Relaxed structures: Ta2Si3C5

A uniaxial stress strained Ta2Si3C5 along [0001]. Positive strain is tensile. Indices refer to the conventional cell of the ordered crystal (P3m1). The atoms and the rest of the lattice relaxed, so that the only stress is the imposed one.

Ta2Si3C5 (P3m1), relaxed in PBE (VASP):
{"group": "P3m1", "cell": {"a": 3.198, "c": 13.562}, "sites": [["C", "1a", 0, 0, 0.5414], ["C", "1a", 0, 0, 0.949], ["C", "1b", "1/3", "2/3", 0.1723], ["C", "1b", "1/3", "2/3", 0.7251], ["C", "1c", "2/3", "1/3", 0.356], ["Si", "1a", 0, 0, 0.3994], ["Si", "1b", "1/3", "2/3", 0.5852], ["Si", "1c", "2/3", "1/3", 0.2137], ["Ta", "1a", 0, 0, 0.7954], ["Ta", "1b", "1/3", "2/3", 0.0124]]}

Ta2Si3C5 (P3m1), -0.75% uniaxial strain along [0001], relaxed in PBE (VASP):
{"group": "P3m1", "cell": {"a": 3.204, "c": 13.461}, "sites": [["C", "1a", 0, 0, 0.5417], ["C", "1a", 0, 0, 0.9493], ["C", "1b", "1/3", "2/3", 0.1724], ["C", "1b", "1/3", "2/3", 0.7255], ["C", "1c", "2/3", "1/3", 0.3561], ["Si", "1a", 0, 0, 0.3992], ["Si", "1b", "1/3", "2/3", 0.5852], ["Si", "1c", "2/3", "1/3", 0.2133], ["Ta", "1a", 0, 0, 0.7952], ["Ta", "1b", "1/3", "2/3", 0.0121]]}

Ta2Si3C5 (P3m1), +0.75% uniaxial strain along [0001], relaxed in PBE (VASP):
{"group": "P3m1", "cell": {"a": 3.192, "c": 13.664}, "sites": [["C", "1a", 0, 0, 0.5412], ["C", "1a", 0, 0, 0.9486], ["C", "1b", "1/3", "2/3", 0.1722], ["C", "1b", "1/3", "2/3", 0.7248], ["C", "1c", "2/3", "1/3", 0.356], ["Si", "1a", 0, 0, 0.3996], ["Si", "1b", "1/3", "2/3", 0.5852], ["Si", "1c", "2/3", "1/3", 0.2141], ["Ta", "1a", 0, 0, 0.7956], ["Ta", "1b", "1/3", "2/3", 0.0127]]}

Ta2Si3C5 (P3m1), +1.5% uniaxial strain along [0001], relaxed in PBE (VASP):
{"group": "P3m1", "cell": {"a": 3.187, "c": 13.766}, "sites": [["C", "1a", 0, 0, 0.5409], ["C", "1a", 0, 0, 0.9483], ["C", "1b", "1/3", "2/3", 0.1721], ["C", "1b", "1/3", "2/3", 0.7245], ["C", "1c", "2/3", "1/3", 0.3559], ["Si", "1a", 0, 0, 0.3998], ["Si", "1b", "1/3", "2/3", 0.5852], ["Si", "1c", "2/3", "1/3", 0.2144], ["Ta", "1a", 0, 0, 0.7958], ["Ta", "1b", "1/3", "2/3", 0.013]]}

Ta2Si3C5 (P3m1), +1.5% uniaxial strain along [0001], other dimensions held, relaxed in PBE (VASP):
{"group": "P3m1", "cell": {"a": 3.198, "c": 13.766}, "sites": [["C", "1a", 0, 0, 0.5411], ["C", "1a", 0, 0, 0.9485], ["C", "1b", "1/3", "2/3", 0.1719], ["C", "1b", "1/3", "2/3", 0.7249], ["C", "1c", "2/3", "1/3", 0.3559], ["Si", "1a", 0, 0, 0.3998], ["Si", "1b", "1/3", "2/3", 0.5854], ["Si", "1c", "2/3", "1/3", 0.2142], ["Ta", "1a", 0, 0, 0.7957], ["Ta", "1b", "1/3", "2/3", 0.0126]]}
